Relaxed structures: MgPb4S4Se

Films of MgPb4S4Se with (100) faces were cut to different thicknesses. Each has the bulk's composition, and bare surfaces. Indices refer to the conventional cell of the ordered crystal (Imm2). The in-plane lattice was held at the bulk's, and all atoms relaxed.

MgPb4S4Se (Imm2), relaxed in r2SCAN (VASP):
{"group": "Imm2", "cell": {"a": 4.091, "b": 5.95, "c": 21.013}, "sites": [["Mg", "2a", 0, 0, 0.1948], ["Pb", "2a", 0, 0, 0.002], ["Pb", "2a", 0, 0, 0.3997], ["Pb", "2a", 0, 0, 0.6039], ["Pb", "2a", 0, 0, 0.7967], ["S", "2b", 0, 0.5, 0.1998], ["S", "2b", 0, 0.5, 0.4052], ["S", "2b", 0, 0.5, 0.6156], ["S", "2b", 0, 0.5, 0.9976], ["Se", "2b", 0, 0.5, 0.7846]]}

MgPb4S4Se (Imm2), relaxed in PBEsol (VASP):
{"group": "Imm2", "cell": {"a": 4.065, "b": 5.884, "c": 20.708}, "sites": [["Mg", "2a", 0, 0, 0.1947], ["Pb", "2a", 0, 0, 0.0025], ["Pb", "2a", 0, 0, 0.3995], ["Pb", "2a", 0, 0, 0.6035], ["Pb", "2a", 0, 0, 0.7976], ["S", "2b", 0, 0.5, 0.1999], ["S", "2b", 0, 0.5, 0.4044], ["S", "2b", 0, 0.5, 0.6142], ["S", "2b", 0, 0.5, 0.9982], ["Se", "2b", 0, 0.5, 0.7853]]}

MgPb4S4Se (Imm2), relaxed in LDA (SIESTA):
{"group": "Imm2", "cell": {"a": 4.061, "b": 5.861, "c": 20.611}, "sites": [["Mg", "2a", 0, 0, 0.1946], ["Pb", "2a", 0, 0, 0.0031], ["Pb", "2a", 0, 0, 0.3993], ["Pb", "2a", 0, 0, 0.6032], ["Pb", "2a", 0, 0, 0.7983], ["S", "2b", 0, 0.5, 0.2], ["S", "2b", 0, 0.5, 0.404], ["S", "2b", 0, 0.5, 0.6135], ["S", "2b", 0, 0.5, 0.9986], ["Se", "2b", 0, 0.5, 0.7854]]}

The (100) surface of MgPb4S4Se (Imm2), 4.1 Å film, relaxed in r2SCAN (VASP):
20
Lattice="5.9508 0 0 0 21.0146 0 0 0 15.0323" pbc="T T F"
Pb 2.975 14.6 6.136
Pb 2.975 19.039 6.166
Se 0 14.548 6.449
Pb 2.975 2.118 6.535
Pb 2.975 10.422 6.539
S 0 19.082 6.529
S 0 10.427 6.946
S 0 2.154 6.99
S 0 6.319 7.316
Mg 0 16.871 7.382
Mg 2.975 6.363 7.65
S 2.975 16.827 7.716
S 2.975 12.661 8.042
S 2.975 20.934 8.086
S 2.975 8.575 8.504
Pb 0 12.626 8.497
Pb 0 20.93 8.494
Se 2.975 4.041 8.584
Pb 0 4.093 8.896
Pb 0 8.531 8.867

The (100) surface of MgPb4S4Se (Imm2), 4.1 Å film, relaxed in PBEsol (VASP):
20
Lattice="5.8839 0 0 0 20.7071 0 0 0 15.0323" pbc="T T F"
Pb 2.942 14.37 6.071
Pb 2.942 18.785 6.111
Se 0 14.296 6.345
S 0 18.834 6.431
Pb 2.942 2.112 6.581
Pb 2.942 10.245 6.582
S 0 10.249 6.949
S 0 2.154 7.007
Mg 0 16.62 7.298
S 0 6.223 7.39
S 2.942 16.577 7.642
Mg 2.942 6.266 7.734
S 2.942 12.508 8.025
S 2.942 20.603 8.084
Pb 0 12.466 8.452
Pb 0 20.599 8.451
S 2.942 8.481 8.601
Se 2.942 3.942 8.687
Pb 0 8.431 8.921
Pb 0 4.016 8.962

The (100) surface of MgPb4S4Se (Imm2), 4.1 Å film, relaxed in LDA (SIESTA):
20
Lattice="5.8615 0 0 0 20.6134 0 0 0 15.0323" pbc="T T F"
Pb 2.931 14.333 6.104
Pb 2.931 18.673 6.144
Se 0 14.239 6.401
Pb 2.931 2.087 6.528
Pb 2.931 10.214 6.543
S 0 18.735 6.473
S 0 10.212 6.925
S 0 2.142 6.978
S 0 6.194 7.283
Mg 0 16.545 7.427
Mg 2.931 6.238 7.605
S 2.931 16.501 7.749
S 2.931 12.449 8.054
S 2.931 20.518 8.107
Pb 0 12.393 8.504
Pb 0 20.521 8.49
Se 2.931 3.932 8.631
S 2.931 8.429 8.559
Pb 0 4.026 8.928
Pb 0 8.366 8.888

The (100) surface of MgPb4S4Se (Imm2), 6.1 Å film, relaxed in r2SCAN (VASP):
30
Lattice="5.9508 0 0 0 21.0146 0 0 0 17.0647" pbc="T T F"
S 0 1.941 6.538
Pb 2.975 1.923 6.487
S 0 6.313 6.541
Pb 2.975 10.616 6.53
S 0 10.662 6.543
Pb 2.975 14.865 6.482
Pb 2.975 18.762 6.509
Se 0 14.993 6.622
S 0 18.702 6.703
Mg 2.975 6.363 6.945
Pb 0 4.18 8.532
Se 2.975 4.272 8.532
S 2.975 8.277 8.532
Pb 0 8.373 8.532
S 2.975 12.599 8.532
Pb 0 12.668 8.532
S 2.975 16.837 8.532
Mg 0 16.938 8.532
Pb 0 20.878 8.532
S 2.975 20.934 8.532
Mg 2.975 6.363 10.12
Se 0 14.993 10.442
S 0 18.702 10.361
S 0 1.941 10.527
S 0 6.313 10.524
Pb 2.975 10.616 10.535
S 0 10.662 10.522
Pb 2.975 1.923 10.578
Pb 2.975 14.865 10.583
Pb 2.975 18.762 10.556

The (100) surface of MgPb4S4Se (Imm2), 6.1 Å film, relaxed in PBEsol (VASP):
30
Lattice="5.8839 0 0 0 20.7071 0 0 0 17.0647" pbc="T T F"
Pb 2.942 1.88 6.504
S 0 6.223 6.545
Pb 2.942 10.476 6.544
Pb 2.942 14.619 6.486
Pb 2.942 18.484 6.519
S 0 1.93 6.567
S 0 10.484 6.567
Se 0 14.757 6.631
S 0 18.439 6.702
Mg 2.942 6.281 6.942
Pb 0 4.119 8.532
Se 2.942 4.177 8.532
S 2.942 8.211 8.532
Pb 0 8.275 8.532
Pb 0 12.501 8.532
S 2.942 12.462 8.532
S 2.942 16.573 8.532
Mg 0 16.687 8.532
Pb 0 20.567 8.532
S 2.942 20.597 8.532
Mg 2.942 6.281 10.122
Se 0 14.757 10.434
S 0 18.439 10.363
S 0 1.93 10.497
S 0 6.223 10.519
S 0 10.484 10.498
Pb 2.942 10.476 10.521
Pb 2.942 18.484 10.546
Pb 2.942 1.88 10.56
Pb 2.942 14.619 10.579

The (100) surface of MgPb4S4Se (Imm2), 6.1 Å film, relaxed in LDA (SIESTA):
30
Lattice="5.8615 0 0 0 20.6134 0 0 0 17.0647" pbc="T T F"
Pb 2.931 1.861 6.477
S 0 6.194 6.545
Pb 2.931 10.434 6.52
Pb 2.931 14.531 6.467
Pb 2.931 18.407 6.496
S 0 1.923 6.572
S 0 10.421 6.57
Se 0 14.697 6.618
S 0 18.356 6.699
Mg 2.931 6.262 6.923
Pb 0 4.102 8.532
Se 2.931 4.156 8.532
Pb 0 8.246 8.532
S 2.931 8.196 8.532
S 2.931 12.421 8.532
Pb 0 12.454 8.532
S 2.931 16.492 8.532
Mg 0 16.605 8.532
Pb 0 20.472 8.532
S 2.931 20.498 8.532
Mg 2.931 6.262 10.142
Se 0 14.697 10.447
S 0 18.356 10.365
S 0 1.923 10.493
S 0 6.194 10.52
S 0 10.421 10.494
Pb 2.931 10.434 10.545
Pb 2.931 1.861 10.588
Pb 2.931 14.531 10.597
Pb 2.931 18.407 10.568

The (100) surface of MgPb4S4Se (Imm2), 8.1 Å film, relaxed in r2SCAN (VASP):
40
Lattice="5.9508 0 0 0 21.0146 0 0 0 19.097" pbc="T T F"
Pb 2.975 1.931 5.861
S 0 2.132 6.24
Pb 2.975 18.809 6.197
Pb 2.975 14.781 6.514
S 0 18.933 6.46
S 0 6.421 6.619
Pb 2.975 10.379 6.714
S 0 10.522 6.766
Mg 2.975 6.342 7.003
Se 0 14.921 7.022
Se 2.975 3.986 7.751
S 2.975 21.008 7.772
Pb 0 0.097 8.049
Pb 0 4.125 8.151
S 2.975 12.583 8.208
S 2.975 16.945 8.177
Mg 0 17.228 8.178
Pb 0 8.345 8.543
S 2.975 8.092 8.63
Pb 0 12.563 8.61
Pb 2.975 2.056 10.487
S 0 18.599 10.467
Pb 2.975 18.853 10.554
S 0 2.076 10.889
S 0 6.438 10.92
Mg 2.975 6.721 10.919
Pb 2.975 14.632 10.946
Pb 2.975 10.604 11.048
S 0 10.5 11.325
Se 0 14.493 11.346
Se 2.975 4.414 12.075
Mg 0 16.85 12.094
S 2.975 0.015 12.331
Pb 0 20.886 12.383
S 2.975 16.929 12.478
Pb 0 4.274 12.583
S 2.975 8.426 12.637
Pb 0 8.302 12.9
S 2.975 12.639 12.857
Pb 0 12.439 13.236

The (100) surface of MgPb4S4Se (Imm2), 8.1 Å film, relaxed in PBEsol (VASP):
40
Lattice="5.8839 0 0 0 20.7071 0 0 0 19.097" pbc="T T F"
Pb 2.942 1.906 6.012
S 0 2.124 6.342
Pb 2.942 18.524 6.318
S 0 18.647 6.526
S 0 6.322 6.624
Pb 2.942 14.543 6.552
Pb 2.942 10.22 6.702
S 0 10.359 6.727
Mg 2.942 6.265 6.985
Se 0 14.689 6.989
Se 2.942 3.953 7.898
S 2.942 20.688 7.927
Pb 0 0.098 8.142
Mg 0 16.94 8.248
Pb 0 4.11 8.252
S 2.942 12.386 8.256
S 2.942 16.648 8.279
Pb 0 8.252 8.533
S 2.942 8.04 8.599
Pb 0 12.358 8.596
Pb 2.942 2.005 10.501
S 0 18.394 10.498
Pb 2.942 18.605 10.564
S 0 2.032 10.841
S 0 6.294 10.818
Mg 2.942 6.586 10.849
Pb 2.942 14.463 10.845
Pb 2.942 10.452 10.955
S 0 10.334 11.17
Se 0 14.307 11.198
Se 2.942 4.336 12.108
Mg 0 16.618 12.112
S 2.942 0.005 12.37
Pb 0 20.573 12.395
Pb 0 4.19 12.545
S 2.942 16.675 12.473
S 2.942 8.294 12.571
Pb 0 8.17 12.779
S 2.942 12.478 12.755
Pb 0 12.259 13.085

The (100) surface of MgPb4S4Se (Imm2), 8.1 Å film, relaxed in LDA (SIESTA):
40
Lattice="5.8615 0 0 0 20.6134 0 0 0 19.097" pbc="T T F"
Pb 2.931 1.94 6.163
S 0 2.103 6.449
Pb 2.931 18.45 6.41
Pb 2.931 14.49 6.533
S 0 6.258 6.602
Pb 2.931 10.175 6.626
S 0 18.524 6.639
S 0 10.298 6.652
Mg 2.931 6.238 6.918
Se 0 14.634 6.917
Se 2.931 4.017 8.071
S 2.931 20.601 8.077
S 2.931 12.327 8.248
Pb 0 0.077 8.269
Pb 0 4.118 8.346
Mg 0 16.788 8.349
S 2.931 16.539 8.361
S 2.931 8.034 8.529
Pb 0 8.226 8.497
Pb 0 12.297 8.533
Pb 2.931 1.99 10.564
S 0 18.34 10.568
Pb 2.931 18.533 10.6
S 0 6.232 10.736
Mg 2.931 6.481 10.748
S 0 2.02 10.849
Pb 2.931 10.383 10.828
Pb 2.931 14.424 10.751
S 0 10.294 11.02
Se 0 14.323 11.026
Se 2.931 4.328 12.18
Mg 0 16.545 12.179
S 2.931 20.604 12.445
S 2.931 8.218 12.458
S 2.931 16.565 12.495
Pb 0 20.482 12.471
Pb 0 4.183 12.564
S 2.931 12.409 12.648
Pb 0 8.143 12.687
Pb 0 12.246 12.934
